Relaxed structures from a DFT study of Mg on Si's site in Si (Fd-3m)

They can include metastable forms, forms that only their symmetry keeps from distorting, and reference structures, such as a clean host or a free molecule. Many lattices were held, and may come from another functional.

A supercell with the defect (1 Mg and 63 Si atoms, charge -2), relaxed in r2SCAN:
64
Lattice="0 0 10.8796 0 -10.8796 0 10.8796 0 0" pbc="T T T"
Mg 0.681 -10.2 0.679
Si 6.121 -10.2 0.679
Si 3.416 -7.466 0.651
Si 8.826 -7.466 0.707
Si 0.681 -4.761 0.679
Si 6.121 -4.761 0.679
Si 3.416 -2.056 0.707
Si 8.826 -2.056 0.651
Si 4.746 -8.842 2.037
Si 2.036 -6.132 2.037
Si 7.465 -6.105 2.029
Si 4.773 -3.413 2.029
Si 10.202 -3.386 2.038
Si 7.492 -0.676 2.038
Si 10.124 -8.764 2.115
Si 2.114 -0.754 2.115
Si 3.416 -10.228 3.414
Si 8.826 -10.173 3.414
Si 0.653 -7.466 3.414
Si 6.121 -7.486 3.393
Si 3.395 -4.76 3.393
Si 8.846 -4.761 3.393
Si 0.709 -2.056 3.414
Si 6.12 -2.035 3.393
Si 2.036 -8.842 4.747
Si 10.202 -0.676 4.747
Si 7.465 -8.851 4.775
Si 4.755 -6.123 4.756
Si 10.211 -6.105 4.775
Si 2.027 -3.413 4.775
Si 7.483 -3.395 4.756
Si 4.773 -0.667 4.775
Si 0.681 -10.2 6.119
Si 6.121 -10.2 6.119
Si 3.395 -7.486 6.119
Si 8.846 -7.486 6.118
Si 0.681 -4.761 6.119
Si 6.121 -4.761 6.119
Si 3.395 -2.035 6.118
Si 8.846 -2.035 6.119
Si 4.773 -8.851 7.467
Si 10.202 -8.842 7.494
Si 2.027 -6.105 7.466
Si 7.483 -6.123 7.485
Si 4.755 -3.395 7.485
Si 10.211 -3.413 7.467
Si 2.036 -0.676 7.494
Si 7.465 -0.667 7.467
Si 3.416 -10.172 8.824
Si 8.826 -10.228 8.824
Si 0.709 -7.466 8.824
Si 6.12 -7.486 8.845
Si 3.395 -4.761 8.845
Si 8.846 -4.76 8.845
Si 0.653 -2.056 8.824
Si 6.121 -2.035 8.845
Si 2.114 -8.764 10.126
Si 10.124 -0.754 10.126
Si 7.492 -8.842 10.204
Si 4.773 -6.105 10.213
Si 10.202 -6.132 10.204
Si 2.036 -3.386 10.204
Si 7.465 -3.413 10.213
Si 4.746 -0.676 10.204

A supercell with the defect (1 Mg and 215 Si atoms, charge -2), relaxed in r2SCAN:
216
Lattice="0 0 16.3194 0 -16.3194 0 16.3194 0 0" pbc="T T T"
Mg 0.68 -15.64 0.68
Si 6.112 -15.64 0.68
Si 11.568 -15.64 0.68
Si 3.421 -12.899 0.651
Si 8.84 -12.921 0.68
Si 14.258 -12.899 0.708
Si 0.68 -10.208 0.68
Si 6.139 -10.18 0.677
Si 11.54 -10.18 0.682
Si 3.399 -7.48 0.68
Si 8.84 -7.48 0.68
Si 14.281 -7.48 0.68
Si 0.68 -4.752 0.68
Si 6.139 -4.78 0.682
Si 11.54 -4.78 0.677
Si 3.421 -2.061 0.708
Si 14.258 -2.061 0.651
Si 8.84 -2.039 0.68
Si 4.742 -14.283 2.036
Si 10.203 -14.28 2.04
Si 2.036 -11.577 2.036
Si 7.478 -11.559 2.041
Si 12.895 -11.535 2.027
Si 4.76 -8.84 2.041
Si 10.19 -8.83 2.041
Si 15.64 -8.843 2.04
Si 2.039 -6.116 2.04
Si 7.489 -6.129 2.041
Si 12.919 -6.119 2.041
Si 4.784 -3.424 2.027
Si 10.2 -3.4 2.041
Si 15.643 -3.382 2.036
Si 7.476 -0.679 2.04
Si 12.937 -0.676 2.036
Si 15.556 -14.196 2.124
Si 2.123 -0.763 2.124
Si 3.421 -15.668 3.421
Si 8.84 -15.64 3.398
Si 14.258 -15.611 3.421
Si 0.652 -12.899 3.421
Si 6.113 -12.928 3.392
Si 11.564 -12.919 3.4
Si 3.392 -10.207 3.392
Si 8.839 -10.201 3.4
Si 14.279 -10.204 3.4
Si 0.68 -7.48 3.398
Si 6.119 -7.48 3.4
Si 11.561 -7.479 3.4
Si 3.401 -4.756 3.4
Si 8.84 -4.759 3.4
Si 14.287 -4.753 3.392
Si 0.709 -2.061 3.421
Si 6.116 -2.041 3.4
Si 11.567 -2.032 3.392
Si 2.036 -14.283 4.743
Si 15.643 -0.676 4.743
Si 7.478 -14.279 4.76
Si 12.895 -14.292 4.784
Si 4.755 -11.563 4.756
Si 10.201 -11.561 4.758
Si 15.652 -11.535 4.784
Si 2.04 -8.84 4.76
Si 7.478 -8.841 4.76
Si 12.921 -8.841 4.758
Si 4.758 -6.118 4.758
Si 10.201 -6.118 4.76
Si 15.639 -6.119 4.76
Si 2.027 -3.424 4.784
Si 7.478 -3.398 4.758
Si 12.923 -3.395 4.756
Si 4.784 -0.667 4.784
Si 10.2 -0.68 4.76
Si 0.68 -15.64 6.111
Si 6.139 -15.642 6.139
Si 11.54 -15.637 6.139
Si 3.392 -12.928 6.112
Si 8.839 -12.919 6.118
Si 14.279 -12.919 6.115
Si 0.678 -10.18 6.139
Si 6.117 -10.203 6.116
Si 11.561 -10.201 6.118
Si 3.401 -7.48 6.118
Si 8.84 -7.48 6.119
Si 14.279 -7.479 6.118
Si 0.683 -4.78 6.139
Si 6.119 -4.759 6.118
Si 11.563 -4.757 6.116
Si 3.401 -2.041 6.115
Si 8.84 -2.041 6.118
Si 14.287 -2.032 6.112
Si 4.76 -14.279 7.479
Si 10.19 -14.279 7.49
Si 15.64 -14.28 7.477
Si 2.04 -11.559 7.479
Si 7.478 -11.559 7.478
Si 12.921 -11.561 7.479
Si 4.759 -8.841 7.478
Si 10.2 -8.84 7.479
Si 15.638 -8.83 7.49
Si 2.04 -6.129 7.49
Si 7.479 -6.119 7.479
Si 12.919 -6.118 7.478
Si 4.758 -3.398 7.479
Si 10.201 -3.399 7.478
Si 15.639 -3.4 7.479
Si 2.039 -0.679 7.477
Si 7.489 -0.68 7.49
Si 12.919 -0.68 7.479
Si 3.399 -15.64 8.839
Si 8.84 -15.64 8.839
Si 14.281 -15.64 8.839
Si 0.68 -12.921 8.839
Si 6.119 -12.919 8.839
Si 11.561 -12.919 8.84
Si 3.401 -10.201 8.839
Si 8.84 -10.201 8.839
Si 14.279 -10.201 8.84
Si 0.68 -7.48 8.839
Si 6.119 -7.48 8.839
Si 11.561 -7.48 8.839
Si 3.401 -4.759 8.84
Si 8.84 -4.759 8.839
Si 14.279 -4.759 8.839
Si 0.68 -2.039 8.839
Si 6.119 -2.041 8.84
Si 11.561 -2.041 8.839
Si 2.039 -14.28 10.203
Si 7.489 -14.279 10.19
Si 12.919 -14.279 10.201
Si 4.758 -11.561 10.201
Si 10.201 -11.559 10.202
Si 15.639 -11.559 10.201
Si 2.04 -8.83 10.19
Si 7.479 -8.84 10.201
Si 12.919 -8.841 10.202
Si 4.759 -6.118 10.202
Si 10.2 -6.119 10.201
Si 15.638 -6.129 10.19
Si 2.04 -3.4 10.201
Si 7.478 -3.399 10.202
Si 12.921 -3.398 10.201
Si 4.76 -0.68 10.201
Si 10.19 -0.68 10.19
Si 15.64 -0.679 10.203
Si 6.139 -15.637 11.54
Si 11.54 -15.642 11.54
Si 0.683 -10.18 11.54
Si 0.678 -4.78 11.54
Si 0.68 -15.64 11.567
Si 3.401 -12.919 11.564
Si 8.84 -12.919 11.56
Si 14.287 -12.928 11.567
Si 6.119 -10.201 11.561
Si 11.563 -10.203 11.562
Si 3.401 -7.479 11.56
Si 8.84 -7.48 11.56
Si 14.279 -7.48 11.56
Si 6.117 -4.757 11.562
Si 11.561 -4.759 11.561
Si 3.392 -2.032 11.567
Si 8.839 -2.041 11.56
Si 14.279 -2.041 11.564
Si 4.784 -14.292 12.896
Si 10.2 -14.279 12.92
Si 15.643 -14.283 12.937
Si 7.478 -11.561 12.921
Si 12.923 -11.563 12.924
Si 2.027 -11.535 12.896
Si 4.758 -8.841 12.921
Si 10.201 -8.841 12.92
Si 15.639 -8.84 12.92
Si 2.04 -6.119 12.92
Si 7.478 -6.118 12.92
Si 12.921 -6.118 12.921
Si 4.755 -3.395 12.924
Si 10.201 -3.398 12.921
Si 15.652 -3.424 12.896
Si 2.036 -0.676 12.937
Si 7.478 -0.68 12.92
Si 12.895 -0.667 12.896
Si 14.258 -15.668 14.258
Si 3.421 -15.611 14.258
Si 8.84 -15.64 14.28
Si 0.709 -12.899 14.258
Si 6.116 -12.919 14.279
Si 11.567 -12.928 14.287
Si 3.401 -10.204 14.279
Si 8.84 -10.201 14.279
Si 14.287 -10.207 14.287
Si 0.68 -7.48 14.28
Si 6.119 -7.479 14.279
Si 11.561 -7.48 14.279
Si 3.392 -4.753 14.287
Si 8.839 -4.759 14.279
Si 14.279 -4.756 14.279
Si 0.652 -2.061 14.258
Si 6.113 -2.032 14.287
Si 11.564 -2.041 14.279
Si 7.476 -14.28 15.64
Si 12.937 -14.283 15.644
Si 2.123 -14.196 15.556
Si 10.2 -11.559 15.639
Si 15.643 -11.577 15.644
Si 2.039 -8.843 15.64
Si 7.489 -8.83 15.639
Si 12.919 -8.84 15.639
Si 4.76 -6.119 15.639
Si 10.19 -6.129 15.639
Si 15.64 -6.116 15.64
Si 2.036 -3.382 15.644
Si 7.478 -3.4 15.639
Si 15.556 -0.763 15.556
Si 4.742 -0.676 15.644
Si 10.203 -0.679 15.64
Si 4.784 -11.535 15.653
Si 12.895 -3.424 15.653

A supercell with the defect (1 Mg and 63 Si atoms, charge -2), relaxed in HSE06 with r2SCAN's correction to the forces for the k-mesh:
64
Lattice="0 0 10.8634 0 -10.8634 0 10.8634 0 0" pbc="T T T"
Si 3.411 -7.455 0.649
Si 8.813 -2.053 0.649
Mg 0.675 -10.181 0.683
Si 6.112 -10.186 0.678
Si 8.811 -7.453 0.705
Si 0.68 -4.754 0.678
Si 6.111 -4.753 0.678
Si 3.412 -2.054 0.705
Si 4.738 -8.829 2.034
Si 2.033 -6.124 2.034
Si 7.452 -6.094 2.026
Si 4.766 -3.408 2.027
Si 10.187 -3.38 2.034
Si 7.481 -0.675 2.034
Si 10.105 -8.747 2.117
Si 2.11 -0.752 2.109
Si 3.411 -10.214 3.409
Si 8.81 -10.158 3.411
Si 0.653 -7.453 3.411
Si 6.112 -7.476 3.388
Si 3.39 -4.754 3.388
Si 8.834 -4.754 3.388
Si 0.709 -2.053 3.409
Si 6.112 -2.032 3.388
Si 2.033 -8.83 4.74
Si 4.747 -6.114 4.749
Si 7.472 -3.389 4.749
Si 10.187 -0.675 4.74
Si 7.452 -8.837 4.769
Si 10.195 -6.094 4.769
Si 2.024 -3.408 4.768
Si 4.766 -0.666 4.768
Si 0.68 -10.186 6.11
Si 6.111 -10.186 6.111
Si 3.39 -7.476 6.11
Si 8.834 -7.476 6.109
Si 0.681 -4.753 6.11
Si 6.112 -4.754 6.109
Si 3.391 -2.033 6.108
Si 8.833 -2.032 6.11
Si 4.766 -8.837 7.456
Si 10.187 -8.829 7.483
Si 2.024 -6.096 7.455
Si 7.472 -6.114 7.474
Si 4.748 -3.39 7.473
Si 10.194 -3.408 7.456
Si 2.033 -0.675 7.482
Si 7.454 -0.666 7.455
Si 3.412 -10.158 8.809
Si 8.813 -10.214 8.81
Si 0.709 -7.455 8.81
Si 6.112 -7.475 8.832
Si 3.391 -4.755 8.831
Si 8.833 -4.754 8.832
Si 0.653 -2.054 8.809
Si 6.113 -2.033 8.831
Si 2.11 -8.754 10.112
Si 10.112 -0.752 10.112
Si 7.482 -8.83 10.189
Si 4.766 -6.096 10.197
Si 10.187 -6.124 10.189
Si 2.033 -3.381 10.188
Si 7.454 -3.408 10.197
Si 4.739 -0.675 10.188

A supercell with the defect (1 Mg and 63 Si atoms, charge -2), relaxed in PBEsol with r2SCAN's correction to the forces for the k-mesh:
64
Lattice="0 0 10.8716 0 -10.8716 0 10.8716 0 0" pbc="T T T"
Mg 0.677 -10.189 0.682
Si 6.117 -10.193 0.678
Si 3.414 -7.46 0.651
Si 8.818 -7.459 0.705
Si 0.68 -4.758 0.678
Si 6.116 -4.757 0.68
Si 3.414 -2.055 0.705
Si 8.819 -2.056 0.651
Si 4.742 -8.836 2.036
Si 2.035 -6.129 2.036
Si 7.459 -6.1 2.027
Si 4.77 -3.411 2.027
Si 10.195 -3.383 2.036
Si 7.488 -0.676 2.036
Si 10.114 -8.755 2.117
Si 2.111 -0.753 2.113
Si 3.414 -10.221 3.412
Si 8.818 -10.166 3.413
Si 0.654 -7.459 3.413
Si 6.118 -7.482 3.39
Si 3.392 -4.756 3.39
Si 8.84 -4.759 3.39
Si 0.708 -2.056 3.412
Si 6.115 -2.033 3.39
Si 2.035 -8.836 4.742
Si 10.195 -0.676 4.743
Si 7.459 -8.845 4.771
Si 4.751 -6.119 4.752
Si 10.203 -6.1 4.771
Si 2.025 -3.411 4.772
Si 7.478 -3.392 4.753
Si 4.77 -0.666 4.772
Si 0.68 -10.193 6.114
Si 6.116 -10.192 6.114
Si 3.392 -7.482 6.115
Si 8.84 -7.482 6.113
Si 0.679 -4.757 6.114
Si 6.116 -4.757 6.114
Si 3.392 -2.033 6.114
Si 8.84 -2.033 6.115
Si 4.77 -8.844 7.461
Si 10.195 -8.836 7.489
Si 2.025 -6.1 7.46
Si 7.478 -6.119 7.479
Si 4.751 -3.392 7.48
Si 10.203 -3.411 7.461
Si 2.034 -0.675 7.489
Si 7.459 -0.666 7.46
Si 3.414 -10.166 8.817
Si 8.819 -10.22 8.816
Si 0.708 -7.46 8.816
Si 6.115 -7.481 8.839
Si 3.392 -4.758 8.839
Si 8.84 -4.756 8.839
Si 0.654 -2.055 8.817
Si 6.117 -2.033 8.839
Si 2.111 -8.759 10.119
Si 10.118 -0.752 10.119
Si 7.488 -8.836 10.196
Si 4.77 -6.099 10.205
Si 10.195 -6.129 10.196
Si 2.034 -3.383 10.196
Si 7.458 -3.411 10.205
Si 4.741 -0.675 10.196
